Relaxed structures from a DFT study of interstitial Cr in SrTiO3 (Pm-3m)

They can include metastable forms and reference structures, such as a clean host or a free molecule. Learned potentials proposed many of the starting structures, and made any amorphous part.

A periodic cell (CrO78Sr26Ti26, charge +3, atomic moments summing to 2.7 μB), relaxed in r2SCAN:
131
Lattice="11.72 3.9067 0 0 11.72 -3.9067 3.9067 0 11.72" pbc="T T T"
Ti 5.857 9.834 -1.961
Ti 9.748 9.812 -1.971
O 7.785 9.975 -2.023
O 2.163 11.703 -1.966
O 9.911 11.727 -1.975
O 5.569 11.785 -1.968
Ti 9.84 13.679 -1.955
O 11.728 13.793 -2.015
O 3.899 9.599 -1.883
O 11.73 9.643 -1.859
Ti 2.006 9.724 -1.937
O 1.866 7.746 -1.835
O 7.788 13.485 -1.823
Sr 4.635 4.052 -0.154
Sr 7.947 3.943 -0.056
Sr 11.296 7.864 -0.059
O 1.513 1.937 -0.012
O 9.84 5.831 0.001
O 5.938 5.99 -0.003
Sr 3.949 7.808 0.014
Sr 7.77 7.84 0.002
O 1.875 9.797 -0.002
O 5.91 9.781 -0.001
O 9.664 9.783 -0.002
Sr 7.827 11.69 0.046
Sr 11.689 11.738 0.016
O 9.842 13.666 -0.004
O 2.076 5.572 0.077
Sr 3.924 11.657 0.077
Cr 2.227 3.626 0.295
O 3.514 2.5 1.39
Ti 5.999 1.962 1.938
O 6.013 3.91 1.941
O 7.819 5.978 1.927
O 2.043 7.788 1.867
O 3.899 9.83 1.9
O 11.685 9.956 1.89
Ti 9.731 13.664 1.946
O 1.535 3.91 2.003
O 9.593 3.879 1.956
O 3.92 5.736 2.006
Ti 9.735 5.845 1.975
Ti 1.932 5.924 2.018
Ti 5.888 5.915 1.975
O 5.759 7.823 1.994
O 9.858 7.807 1.967
O 7.791 9.68 2.025
Ti 1.945 9.782 1.956
Ti 5.863 9.778 1.975
Ti 9.759 9.797 1.983
O 5.918 11.732 1.97
O 9.619 11.728 1.952
O 11.703 13.577 2.03
Ti 1.832 1.797 2.096
O 11.667 5.627 2.173
O 2.175 1.915 3.899
O 5.623 1.971 3.858
Sr 3.898 3.922 3.86
Sr 7.818 3.925 3.916
O 5.935 5.87 3.927
O 9.627 5.857 3.923
Sr 3.92 7.824 3.925
Sr 7.819 7.831 3.916
Sr 11.655 7.838 3.941
O 5.789 9.77 3.934
O 9.803 9.78 3.908
O 13.637 9.784 3.902
Sr 3.896 11.689 3.899
Sr 7.806 11.703 3.904
Sr 11.705 11.725 3.917
O 9.642 13.637 3.89
O 13.757 13.621 3.893
Sr 11.671 3.834 3.996
O 7.774 2.036 5.717
O 11.723 5.91 5.699
O 11.737 13.686 5.743
Ti 5.828 1.967 5.819
O 5.774 3.905 5.832
Ti 5.872 5.833 5.843
O 3.915 5.918 5.832
Ti 9.764 5.864 5.829
O 13.729 7.809 5.826
O 7.801 9.837 5.817
O 9.831 11.723 5.846
Ti 9.798 13.645 5.802
Ti 13.683 13.651 5.841
O 9.82 3.905 5.889
O 13.596 3.896 5.874
Ti 13.666 5.867 5.892
O 5.917 7.796 5.91
O 9.703 7.827 5.852
O 3.906 9.706 5.938
Ti 5.863 9.73 5.878
O 11.725 9.719 5.907
Ti 9.761 9.773 5.872
Ti 13.683 9.766 5.869
O 5.787 11.726 5.891
O 13.637 11.71 5.875
O 3.899 1.878 6.01
O 7.805 5.793 5.973
O 5.974 2.019 7.825
Sr 3.879 3.92 7.768
Sr 7.855 3.91 7.809
Sr 11.719 3.898 7.809
O 9.878 5.926 7.784
O 13.524 5.882 7.784
Sr 3.919 7.8 7.801
Sr 7.845 7.823 7.793
Sr 11.738 7.862 7.786
O 5.907 9.715 7.847
O 9.699 9.812 7.813
O 13.726 9.756 7.812
Sr 11.744 11.736 7.759
Sr 7.815 11.76 7.779
O 9.916 13.692 7.804
O 13.578 13.686 7.815
Sr 15.59 15.587 7.79
O 5.815 5.747 7.886
O 3.873 2.062 9.555
O 9.845 3.917 9.636
Ti 5.854 1.891 9.693
O 13.733 3.907 9.735
O 7.86 5.924 9.738
Ti 13.686 5.859 9.719
Ti 9.861 5.969 9.669
O 9.899 7.868 9.715
O 11.746 5.816 9.809
Ti 5.88 5.85 9.757
O 13.538 7.837 9.768
O 7.819 1.893 9.889
O 6.021 3.836 10.048

A periodic cell (CrO36Sr12Ti12, charge +3, atomic moments summing to 2.7 μB), relaxed in r2SCAN:
61
Lattice="3.9067 7.8133 3.9067 3.9067 3.9067 -7.8133 -3.9067 7.8133 -3.9067" pbc="T T T"
Ti 1.779 9.678 -9.914
O -0.004 9.918 -9.629
O 2.403 9.868 -7.948
Sr 3.829 15.662 -7.852
O 1.985 5.868 -7.79
Sr 0.105 11.711 -7.836
O 1.91 13.705 -7.773
Sr 3.899 12.2 -7.219
O 0.062 9.665 -6.074
O 3.992 5.638 -5.957
Ti 1.994 5.873 -5.864
O 2.107 7.819 -5.918
O 5.718 7.835 -5.908
Ti -1.87 9.735 -5.888
O 2.032 15.683 -5.87
O 0.006 5.934 -5.787
Ti 2.019 9.805 -5.819
Ti 5.837 9.793 -5.841
O 1.843 11.769 -5.833
Ti 1.913 13.805 -5.781
O 5.729 15.651 -5.842
O 3.897 9.95 -5.66
O 3.894 13.768 -5.683
Sr 0.02 7.827 -4.064
Sr 3.95 7.859 -3.952
O 2.216 5.906 -3.945
O 1.823 9.729 -3.919
O -1.809 9.757 -3.93
O 5.966 9.777 -3.931
Sr 0.045 11.695 -3.884
O 1.981 13.722 -3.88
Sr 3.908 15.601 -3.893
Sr 3.898 11.763 -3.817
O 0.018 5.566 -2.415
O -0.086 13.626 -2.168
Ti 2.115 5.734 -2.089
O 2.204 3.906 -1.958
O -1.519 7.746 -1.951
O 3.844 9.627 -2.028
Ti -1.915 9.775 -1.968
O 2.027 11.73 -1.978
O 5.729 11.717 -1.968
Ti 1.932 13.664 -1.986
O 1.877 15.643 -1.961
O 0.032 2.098 -1.896
O 1.501 7.763 -1.926
Ti 1.869 9.748 -1.928
Ti 5.791 9.802 -1.935
O -0.009 10.002 -1.851
O 3.887 6.091 -1.777
Cr -0.007 6.778 -1.127
O 1.482 5.944 -0.142
Sr 3.883 11.617 -0.114
O 1.684 13.687 -0.055
Sr 0.045 3.83 0.034
O 1.976 9.796 0.026
O 5.748 9.776 -0.018
Sr 3.876 7.874 0.063
O 2.028 7.872 1.961
Ti 2.064 9.838 2.033
Sr 3.88 7.831 3.851

A periodic cell (CrO78Sr26Ti26, charge +5, atomic moments summing to 0.9 μB), relaxed in r2SCAN:
131
Lattice="11.72 3.9067 0 0 11.72 -3.9067 3.9067 0 11.72" pbc="T T T"
O 5.96 13.703 -3.893
Ti 9.731 9.83 -1.951
O 7.781 9.981 -2.007
O 2.197 11.72 -2.011
O 9.919 11.721 -1.957
O 5.549 11.794 -1.953
O 11.73 13.798 -1.982
O 3.896 9.606 -1.88
Ti 2.005 9.711 -1.922
Ti 5.855 9.854 -1.947
Ti 9.841 13.689 -1.941
O 0.029 5.727 -1.82
O 1.875 7.724 -1.761
O 7.801 13.47 -1.831
Sr 4.611 4.13 -0.213
Sr 7.93 3.94 -0.053
Sr 11.261 7.9 -0.07
O 9.843 5.828 0.024
O 5.945 6.01 0.024
Sr 3.984 7.848 0.019
Sr 7.756 7.85 0.017
O 1.886 9.822 0.004
O 5.902 9.787 0.019
O 9.643 9.784 0.012
Sr 11.655 11.761 0.034
O 9.814 13.655 0.015
O 1.36 2.031 0.066
Sr 3.927 11.662 0.091
Sr 7.825 11.692 0.065
O 2.128 5.375 0.162
Cr 2.21 3.51 0.417
O 3.427 2.631 1.289
O 2.047 7.782 1.837
Ti 6.036 1.966 1.936
O 1.362 3.841 1.903
O 7.804 5.962 1.947
O 3.896 9.824 1.924
O 11.7 9.941 1.878
O 5.971 3.898 1.954
O 9.567 3.864 1.962
O 3.911 5.734 2.039
Ti 9.667 5.848 1.989
Ti 5.847 5.917 1.987
O 5.758 7.825 2.03
O 9.862 7.79 1.989
O 7.792 9.676 2.045
Ti 1.941 9.819 1.966
Ti 5.855 9.784 1.995
Ti 9.741 9.791 2
O 5.911 11.732 2
O 9.631 11.716 1.972
O 11.7 13.576 2.032
Ti 9.715 13.656 1.972
Ti 1.912 5.984 2.053
Ti 1.702 1.72 2.179
O 11.635 5.522 2.277
O 2.212 1.978 3.89
O 5.63 1.971 3.873
Sr 7.812 3.921 3.934
Sr 3.934 3.968 3.943
O 9.6 5.848 3.947
Sr 7.804 7.829 3.941
O 13.623 9.715 3.899
O 9.808 9.777 3.92
Sr 3.882 11.687 3.911
Sr 7.814 11.69 3.913
Sr 11.679 11.744 3.94
O 9.643 13.623 3.911
O 13.736 13.627 3.898
O 5.936 5.863 3.955
Sr 3.922 7.842 3.951
Sr 11.624 7.85 3.991
O 5.794 9.785 3.961
Sr 11.617 3.783 4.072
O 11.723 5.899 5.708
Ti 5.824 1.962 5.801
O 7.768 2.018 5.751
O 3.909 5.904 5.848
Ti 9.766 5.869 5.837
O 7.797 9.828 5.844
O 13.642 11.704 5.849
Ti 9.787 13.655 5.82
O 11.73 13.674 5.784
O 5.782 3.902 5.853
O 9.797 3.898 5.921
O 13.603 3.905 5.866
Ti 5.878 5.829 5.854
Ti 13.666 5.891 5.928
O 5.901 7.791 5.937
O 9.711 7.825 5.864
O 13.717 7.809 5.865
O 3.902 9.713 5.939
Ti 5.856 9.71 5.897
O 11.722 9.726 5.918
Ti 9.763 9.776 5.886
Ti 13.675 9.783 5.9
O 9.818 11.721 5.867
Ti 13.674 13.661 5.851
O 3.9 1.884 6.022
O 7.798 5.805 6.006
O 5.785 11.738 5.976
Sr 3.859 3.928 7.78
Sr 7.88 3.916 7.794
Sr 11.717 3.903 7.829
O 9.876 5.936 7.802
O 13.536 5.867 7.802
Sr 3.905 7.804 7.814
Sr 7.856 7.821 7.806
Sr 11.738 7.878 7.806
O 9.703 9.812 7.83
O 13.724 9.773 7.827
Sr 7.853 11.697 7.753
Sr 11.745 11.741 7.762
O 13.597 13.668 7.823
Sr 15.55 15.55 7.793
O 5.975 2.041 7.855
O 5.817 5.7 7.939
O 5.889 9.679 7.873
O 3.884 2.073 9.586
O 9.857 3.915 9.637
Ti 5.856 1.864 9.659
Ti 13.685 5.868 9.748
Ti 9.877 5.995 9.668
O 9.889 7.876 9.735
O 13.726 3.906 9.751
O 11.749 5.826 9.828
Ti 5.877 5.859 9.773
O 7.853 5.907 9.768
O 13.534 7.839 9.765
O 7.804 1.894 9.913
O 6.032 3.775 10.264

A periodic cell (CrO36Sr12Ti12, charge +4, atomic moments summing to 1.8 μB), relaxed in r2SCAN:
61
Lattice="3.9067 7.8133 3.9067 3.9067 3.9067 -7.8133 -3.9067 7.8133 -3.9067" pbc="T T T"
O 0.05 9.804 -9.831
O 1.993 11.755 -9.694
Sr 0.551 8.257 -7.855
Sr -0.035 11.729 -7.907
O 2.109 13.826 -7.858
Sr 3.875 3.931 -7.797
O 2.172 5.997 -7.841
O 2.129 9.813 -7.84
Sr 3.91 15.591 -7.724
Ti 1.843 13.526 -6.111
Ti -1.924 9.745 -5.978
O 1.931 11.706 -6.048
Ti 2.042 5.886 -5.908
O 0.03 9.723 -5.859
O 3.9 5.816 -5.775
O 1.988 7.837 -5.821
Ti 5.85 9.729 -5.849
Ti 2.028 9.797 -5.777
O 3.935 9.78 -5.848
O 5.842 11.697 -5.741
O 3.752 13.681 -5.408
O 2.077 15.511 -5.321
O 1.764 5.792 -4.009
Sr 3.865 7.82 -3.961
O -2.012 9.591 -3.995
Sr -0.137 11.569 -3.97
O 2.064 2.153 -3.939
Sr 0.031 3.857 -3.865
O -1.74 6.074 -3.926
Sr 0.087 7.859 -3.944
O 2.018 9.882 -3.897
Sr 3.966 11.587 -3.893
O 1.496 13.293 -3.909
Cr 2.7 14.46 -3.929
O 5.786 9.513 -3.84
O 3.77 13.815 -2.572
O 1.93 15.494 -2.456
O 3.894 5.91 -2.202
Ti -1.9 9.766 -2.068
O 0.004 9.799 -2.082
O 5.785 11.718 -2.106
Ti 1.94 5.845 -1.995
Ti -1.851 5.958 -1.975
O 1.927 7.808 -2.045
O 1.972 3.88 -1.915
O 0.048 5.85 -1.938
Ti 1.952 9.728 -1.9
Ti 5.868 9.81 -1.948
O 3.911 9.68 -1.843
O 2.044 11.719 -1.753
Ti 1.802 13.549 -1.749
O -0.024 13.64 -1.693
Sr 0.095 3.926 -0.051
O 2.045 5.904 -0.014
Sr 0.047 7.747 -0.025
Sr 3.733 7.828 -0.01
O 1.756 9.659 0.041
O 1.915 3.877 1.79
O 3.909 9.718 1.807
O 1.964 11.744 1.836
Ti 2.012 9.769 1.999

A periodic cell (CrO36Sr12Ti12, charge +6), relaxed in HSE06:
61
Lattice="3.9067 7.8133 3.9067 3.9067 3.9067 -7.8133 -3.9067 7.8133 -3.9067" pbc="T T T"
O 2.015 7.789 -9.645
O 1.941 15.601 -9.597
Ti 2.17 13.82 -9.456
O 2.022 9.968 -7.898
Sr 0.016 11.715 -7.915
Sr 3.801 7.98 -7.817
Sr 3.946 11.651 -7.766
O 1.776 13.489 -7.784
Sr 3.951 15.618 -7.693
O 4.161 5.767 -6.527
O 0.015 9.701 -6.094
Ti -1.767 9.916 -6.136
O 2.025 7.786 -5.957
O 3.915 13.659 -5.967
Ti 1.788 5.835 -5.928
O 3.89 9.758 -5.873
O 1.955 15.565 -5.928
O 1.943 3.882 -5.763
Ti 1.986 9.794 -5.841
Ti 5.697 13.58 -5.84
O 3.875 17.547 -5.813
O -0.019 5.93 -5.739
O 1.966 11.712 -5.721
O 0.002 13.644 -5.735
Ti 1.871 13.666 -5.726
O -2.005 7.996 -5.141
O 2.146 5.936 -3.943
Sr 0.23 7.748 -3.906
Sr 3.875 7.862 -3.889
Cr -2.592 9.08 -3.888
O 1.877 9.703 -3.892
O 5.716 9.686 -3.869
O -1.449 10.183 -3.904
Sr 7.302 11.268 -3.884
Sr 3.835 11.642 -3.884
Sr 0.191 11.877 -3.864
O 5.674 13.537 -3.898
Sr 3.948 15.581 -3.947
O 2.008 13.813 -3.83
O -1.986 8.015 -2.595
O 1.927 3.882 -2.188
O 0.015 5.898 -2.054
Ti 1.961 5.874 -2.051
Ti -1.941 5.716 -1.952
Ti 5.799 9.642 -1.979
O 3.875 9.74 -1.973
O 1.967 11.725 -1.985
O -0.006 13.671 -1.957
O 1.97 7.794 -1.875
Ti 2.033 9.701 -1.893
Ti 1.892 13.539 -1.832
O 0.045 9.737 -1.672
O 0.251 1.871 -1.234
Sr 3.894 11.728 -0.052
O 1.904 5.718 0.007
Sr 3.812 7.718 0.002
O 5.651 9.501 0.017
O 1.867 13.477 0.026
O 2.169 9.798 0.101
Ti 1.885 5.804 1.845
O 1.958 7.767 1.911

A periodic cell (CrO36Sr12Ti12, charge +5, net moment 1 μB), relaxed in HSE06:
61
Lattice="3.9067 7.8133 3.9067 3.9067 3.9067 -7.8133 -3.9067 7.8133 -3.9067" pbc="T T T"
O 2.005 7.799 -9.634
O 1.942 15.595 -9.589
Ti 2.133 13.791 -9.45
O 2.024 9.973 -7.898
Sr 0.015 11.72 -7.938
Sr 3.813 7.934 -7.825
Sr 3.948 11.653 -7.771
O 1.781 13.495 -7.763
Sr 3.956 15.618 -7.702
O 4.153 5.761 -6.461
O 0.013 9.71 -6.106
Ti -1.799 9.892 -6.137
O 2.017 7.79 -5.967
O 3.927 13.665 -5.967
Ti 1.823 5.836 -5.933
O 3.884 9.754 -5.871
O 1.955 15.57 -5.938
O 1.937 3.876 -5.771
Ti 1.964 9.789 -5.848
Ti 5.728 13.595 -5.83
O 3.872 17.549 -5.826
O 0 5.915 -5.73
O 1.967 11.714 -5.709
O 0.004 13.655 -5.72
Ti 1.879 13.669 -5.727
O -1.993 7.964 -5.226
O 2.155 5.941 -3.944
Sr 0.209 7.75 -3.904
Sr 3.864 7.862 -3.896
Cr -2.568 9.061 -3.881
O 1.867 9.7 -3.894
O 5.719 9.702 -3.876
O -1.425 10.156 -3.903
Sr 7.303 11.297 -3.896
Sr 3.825 11.658 -3.879
O 5.659 13.531 -3.897
Sr 3.95 15.588 -3.942
Sr 0.179 11.879 -3.848
O 2.018 13.823 -3.831
O -1.972 7.982 -2.522
O 1.941 3.88 -2.192
O 0.019 5.887 -2.059
Ti -1.941 5.752 -1.957
Ti 1.962 5.866 -2.043
O 3.868 9.733 -1.985
Ti 5.794 9.65 -1.977
O 1.971 11.733 -1.994
O 1.971 7.794 -1.869
Ti 2.009 9.717 -1.897
O -0.008 13.666 -1.948
Ti 1.899 13.587 -1.82
O 0.036 9.744 -1.657
O 0.253 1.864 -1.304
O 1.899 5.712 0.006
Sr 3.819 7.734 0.035
O 5.659 9.52 -0.003
Sr 3.894 11.732 -0.048
O 1.875 13.453 0.024
O 2.171 9.808 0.1
Ti 1.874 5.79 1.85
O 1.947 7.766 1.908

A periodic cell (CrO36Sr12Ti12, charge +4, net moment 2 μB), relaxed in HSE06:
61
Lattice="3.9067 7.8133 3.9067 3.9067 3.9067 -7.8133 -3.9067 7.8133 -3.9067" pbc="T T T"
Ti 1.936 9.792 -9.73
O 1.966 15.649 -9.681
O -0.014 9.753 -9.621
O 1.884 7.642 -9.301
O 1.753 13.597 -7.875
Cr 2.683 6.647 -7.803
O 2.046 9.97 -7.809
Sr 0.029 11.674 -7.755
Sr 3.881 15.651 -7.828
O 2.094 7.714 -6.431
O 3.696 5.846 -6.334
O 3.857 13.59 -6.135
O 0.011 9.66 -5.956
Ti 2.031 9.811 -5.965
Ti 1.902 13.674 -5.894
O 1.986 15.607 -5.908
Ti -1.817 9.774 -5.764
O 3.945 9.797 -5.837
O 1.914 11.679 -5.779
O 0.046 13.706 -5.818
O -2.026 7.801 -5.704
Ti 5.972 9.836 -5.71
O 1.902 3.866 -5.564
Ti 1.841 5.661 -5.61
O -0.004 5.923 -5.625
O 1.908 9.597 -3.95
O 2.132 6.053 -3.894
Sr -3.817 7.699 -3.852
Sr 3.987 7.845 -3.943
O -1.738 9.886 -3.879
O 5.928 9.879 -3.863
Sr 3.781 11.579 -3.921
Sr 0.104 11.753 -3.893
O 5.395 13.308 -3.868
O 2.037 13.711 -3.878
Sr 3.742 15.633 -3.87
Sr -0.031 7.811 -3.843
Sr -0.016 3.869 -3.737
O -1.962 7.791 -2.054
O 3.911 9.709 -2.053
Ti 2.023 9.759 -2.051
O 1.978 11.684 -2.058
O 2.022 3.908 -2.009
Ti -1.847 9.795 -1.961
O 0.061 5.829 -1.947
Ti 2.028 5.961 -1.932
O 1.94 7.832 -1.869
O 0.042 13.633 -1.895
Ti 1.973 13.652 -1.931
Ti 5.846 9.707 -1.834
O -0.011 9.757 -1.823
O -0.166 2.124 -1.346
Sr -0.029 7.798 -0.098
Sr 0.597 4.33 0.041
O 2.127 5.919 0.002
Sr 3.94 7.746 0.02
O 2.117 9.874 0.005
O 5.669 9.633 0.086
O 1.905 13.444 0.115
Ti 1.763 9.657 1.723
O 2.047 7.827 1.867

A periodic cell (CrO36Sr12Ti12, charge +3, net moment 3 μB), relaxed in HSE06:
61
Lattice="3.9067 7.8133 3.9067 3.9067 3.9067 -7.8133 -3.9067 7.8133 -3.9067" pbc="T T T"
O 0.044 9.863 -9.776
Sr 0.748 7.95 -7.862
Sr 3.897 3.901 -7.788
O 2.07 5.835 -7.759
O 2.048 9.884 -7.777
Sr 0.053 11.641 -7.76
Sr 3.908 11.695 -7.778
O 2.048 13.686 -7.766
Sr 3.907 15.585 -7.66
Ti 1.968 13.603 -5.883
Ti 2.163 5.862 -5.831
O 2.127 7.804 -5.836
O 5.685 7.78 -5.826
O 0.029 9.654 -5.768
Ti 5.845 9.739 -5.836
Ti -1.962 9.801 -5.771
Ti 2.014 9.804 -5.76
O 3.92 9.882 -5.794
O 1.858 11.724 -5.772
O 3.909 5.683 -5.697
O 3.883 13.579 -5.713
O 2.093 15.555 -5.59
O 1.704 5.884 -3.966
Sr 0.023 7.831 -3.959
O -1.786 5.881 -3.909
Sr 3.93 7.847 -3.88
O -2.017 9.794 -3.882
Sr -0.04 11.717 -3.911
Sr 3.954 11.782 -3.872
O 1.479 13.683 -3.921
Sr -0.009 3.853 -3.818
O 5.797 9.67 -3.778
O 2.027 9.767 -3.85
O 2.112 17.313 -3.812
Cr 2.225 15.364 -3.631
O 3.463 14.2 -2.529
O 3.824 5.929 -2.162
Ti 1.958 5.861 -2.055
O -0.021 2.072 -2.007
O 2.012 3.878 -2.022
Ti -1.846 5.975 -1.958
O -1.814 7.841 -1.974
O 0.003 9.927 -1.992
O 0.017 5.777 -1.881
O 1.831 7.811 -1.947
Ti 1.998 9.745 -1.944
Ti -1.836 9.813 -1.916
Ti 5.889 9.8 -1.948
O 2.146 11.72 -1.912
O 5.706 11.695 -1.856
O 1.564 15.648 -1.908
O 3.904 9.622 -1.796
Ti 1.824 13.526 -1.81
O -0.063 13.455 -1.731
Sr 0.131 3.962 -0.011
O 1.992 5.809 0.044
Sr 3.472 7.791 -0.031
O 1.842 9.718 0.037
O 1.955 11.718 1.889
O 2.047 7.772 2.028
Ti 2.005 9.763 1.959

A periodic cell (CrO36Sr12Ti12, charge +2, net moment 4 μB), relaxed in HSE06:
61
Lattice="3.9067 7.8133 3.9067 3.9067 3.9067 -7.8133 -3.9067 7.8133 -3.9067" pbc="T T T"
O 1.918 11.711 -9.782
Ti 1.939 9.696 -9.718
Ti 1.947 13.716 -9.725
Sr -0.026 11.731 -7.876
Sr 3.872 7.745 -7.823
O -1.886 9.755 -7.802
O 1.86 9.766 -7.839
O 2.002 13.682 -7.831
Sr 3.886 15.666 -7.819
O 3.905 9.703 -6.01
Ti 1.931 5.853 -5.88
O -1.939 7.812 -5.851
O 1.966 7.807 -5.878
Ti -1.985 9.82 -5.937
Ti 1.949 9.803 -5.902
O 2.025 11.716 -5.877
O 5.735 11.723 -5.893
O 0.009 13.58 -5.92
Ti 1.933 13.666 -5.876
Ti 5.798 13.682 -5.917
O 1.854 15.62 -5.856
O 3.864 17.543 -5.944
O 3.904 5.863 -5.838
O 0.021 9.789 -5.792
O 3.87 13.759 -5.813
Sr 7.201 11.671 -3.953
Sr -0.003 3.962 -3.927
O 1.947 5.845 -3.904
O -1.906 5.871 -3.903
Cr -1.968 7.809 -3.91
Sr 0.58 7.85 -3.894
Sr 3.963 7.807 -3.92
O -2.026 9.747 -3.921
O 2.087 9.772 -3.913
O 5.699 9.751 -3.91
Sr -0.017 11.668 -3.932
Sr 3.815 11.715 -3.925
O 1.878 13.657 -3.899
O 5.841 13.677 -3.919
Sr 3.891 15.603 -3.874
O -1.934 3.918 -1.964
O 1.91 3.883 -1.955
O 0.009 9.708 -2.048
O -1.923 11.702 -1.967
O 1.899 11.731 -1.953
Ti 1.915 13.621 -2.02
O 3.89 13.662 -1.988
Ti 1.97 5.836 -1.936
O 0.011 5.885 -1.895
O 2.045 7.803 -1.939
Ti 5.82 9.717 -1.948
Ti 1.975 9.788 -1.922
O 5.829 11.715 -1.95
O -0.033 13.726 -1.873
O 3.881 9.82 -1.816
O 2.042 5.832 -0.012
Sr -0.009 7.811 -0.048
Sr 3.879 7.803 0.013
O 1.836 9.786 -0.003
Ti 1.891 5.826 1.881
O 3.87 9.727 1.879

A periodic cell (CrO36Sr12Ti12, charge +6), relaxed in DD-RSH-CAM:
61
Lattice="3.9067 7.8133 3.9067 3.9067 3.9067 -7.8133 -3.9067 7.8133 -3.9067" pbc="T T T"
O 2.003 7.778 -9.647
O 1.955 15.609 -9.594
Ti 2.179 13.835 -9.452
O 2.021 9.951 -7.91
Sr 0.025 11.72 -7.921
Sr 3.792 7.978 -7.809
Sr 3.941 11.635 -7.771
O 1.782 13.503 -7.787
Sr 3.946 15.625 -7.686
O 4.202 5.774 -6.543
O 0.022 9.712 -6.099
Ti -1.752 9.931 -6.139
O 2.011 7.78 -5.958
O 3.904 13.656 -5.963
Ti 1.765 5.834 -5.928
O 3.888 9.752 -5.873
O 1.95 15.568 -5.914
O 1.94 3.891 -5.772
Ti 1.981 9.793 -5.84
Ti 5.676 13.574 -5.834
O 3.876 17.548 -5.824
O -0.031 5.923 -5.745
O 1.96 11.708 -5.731
O -0.002 13.65 -5.744
Ti 1.867 13.665 -5.735
O -1.992 8.017 -5.129
O 2.126 5.936 -3.944
Sr 0.241 7.743 -3.901
Sr 3.866 7.865 -3.889
Cr -2.563 9.086 -3.888
O 1.884 9.704 -3.896
O 5.722 9.694 -3.859
O -1.428 10.175 -3.902
Sr 7.3 11.28 -3.881
Sr 3.826 11.632 -3.886
Sr 0.187 11.885 -3.869
O 5.673 13.539 -3.9
Sr 3.94 15.581 -3.948
O 1.994 13.795 -3.838
O -1.973 8.038 -2.605
O 1.947 3.889 -2.189
O 0.012 5.882 -2.053
Ti -1.943 5.693 -1.96
Ti 1.959 5.866 -2.049
Ti 5.79 9.64 -1.974
O 3.87 9.735 -1.963
O 1.962 11.718 -1.985
O 1.966 7.793 -1.882
Ti 2.022 9.694 -1.884
O -0.004 13.678 -1.949
Ti 1.886 13.518 -1.832
O 0.048 9.743 -1.667
O 0.295 1.876 -1.221
Sr 3.891 11.719 -0.052
O 1.904 5.729 0.014
Sr 3.809 7.718 -0.003
O 5.665 9.521 0.021
O 1.873 13.471 0.022
O 2.156 9.784 0.105
Ti 1.883 5.804 1.85
O 1.949 7.767 1.924

A periodic cell (CrO36Sr12Ti12, charge +5, net moment 1 μB), relaxed in DD-RSH-CAM:
61
Lattice="3.9067 7.8133 3.9067 3.9067 3.9067 -7.8133 -3.9067 7.8133 -3.9067" pbc="T T T"
O 1.996 7.793 -9.641
O 1.952 15.605 -9.596
Ti 2.145 13.806 -9.45
O 2.025 9.962 -7.903
Sr 0.018 11.721 -7.938
Sr 3.801 7.93 -7.82
Sr 3.948 11.646 -7.769
O 1.787 13.51 -7.764
Sr 3.949 15.622 -7.696
O 4.183 5.764 -6.47
O 0.02 9.717 -6.107
Ti -1.789 9.902 -6.137
O 2.003 7.788 -5.963
O 3.914 13.665 -5.955
Ti 1.799 5.836 -5.929
O 3.883 9.749 -5.874
Ti 1.962 9.793 -5.852
O 1.95 15.574 -5.922
O 1.936 3.882 -5.778
Ti 5.702 13.591 -5.829
O 3.875 17.55 -5.831
O -0.01 5.907 -5.741
O 1.964 11.715 -5.719
O 0.002 13.658 -5.728
Ti 1.874 13.671 -5.729
O -1.981 7.972 -5.22
O 2.139 5.939 -3.947
Sr 0.211 7.734 -3.904
Sr 3.861 7.869 -3.888
Cr -2.551 9.058 -3.883
O 1.872 9.698 -3.896
O 5.719 9.703 -3.875
O -1.413 10.14 -3.902
Sr 7.297 11.303 -3.894
Sr 3.82 11.649 -3.88
Sr 0.18 11.882 -3.856
O 5.663 13.539 -3.899
Sr 3.944 15.588 -3.946
O 2.003 13.808 -3.83
O -1.961 7.996 -2.523
O 1.954 3.888 -2.189
O 0.02 5.873 -2.053
Ti -1.938 5.736 -1.961
Ti 1.966 5.862 -2.039
Ti 5.789 9.649 -1.981
O 3.87 9.734 -1.976
O 1.967 11.728 -1.99
O 1.963 7.794 -1.877
Ti 2.008 9.712 -1.891
O -0.007 13.672 -1.948
Ti 1.894 13.57 -1.819
O 0.046 9.749 -1.658
O 0.282 1.871 -1.293
Sr 3.89 11.728 -0.051
O 1.901 5.723 0.01
Sr 3.818 7.737 0.023
O 5.674 9.54 -0.007
O 1.879 13.449 0.026
O 2.161 9.796 0.103
Ti 1.871 5.793 1.858
O 1.943 7.769 1.913
